Computed properties of Pt2AuAg (C2/m)

The starting structure is that of PtAu (R-3m), with half of the Au replaced by Ag in one ordered arrangement.

How was it computed?
Structure relaxed by PBEsol in the program VASP. Relaxed separately: the machine-learned potential PET-OMAD-S.

Computing times, on virtual CPUs of a shared server
Method | k-points | One run
PBEsol (VASP) | 13×13×7 | 4.4 min on 1 CPU
PET-OMAD-S | n/a | under 1 s on 1 CPU
One run is the wall time to compute the 4-atom cell from scratch, at fixed geometry with those k-points, plus any analysis of its bands, orbitals and charges, which differs between methods.

The density of states is a broadened average over interpolated bands, and can be 20% or more from the value at the Fermi level itself. The Fermi velocity is from interpolated bands, which at times puts it 10 to 20% too low.

What does the calculation predict?
Property | PBEsol | PET-OMAD-S
Formation energy (eV/atom) | −0.019 | −0.001
Volume per atom (Å³) | 15.76 | 15.77
Bulk modulus (GPa) | 214 | 199
Density of states at E_F (states/eV per atom) | 0.49 | n/a
Shear modulus (GPa) | 60 | 50
Debye temperature from elasticity (K) | 243 | 221
Highest phonon at Γ (cm⁻¹) | 197 | 195
Mean Fermi velocity (10⁵ m/s) | 6.3 | n/a

It has no band gap in PBEsol, and the states at the Fermi level are mainly Pt d. With 17×17×10 k-points in place of 13×13×7, PBEsol gives a mean Fermi velocity of 6.9 × 10⁵ m/s.

What is known of its stability?
At 0 K, PBEsol finds no imaginary vibration at the zone centre.

Where are the atoms?
The crystal is monoclinic (C2/m). Its primitive cell in POSCAR format:
Pt2AuAg
1.0
4.759 -1.3937 -0.0019
4.759 1.3937 -0.0019
-0.8151 0 4.7512
Ag Pt Au
1 2 1
Direct
0.5 0.5 0.5
0.7494 0.7494 0.2501
0.2506 0.2506 0.7499
0 0 0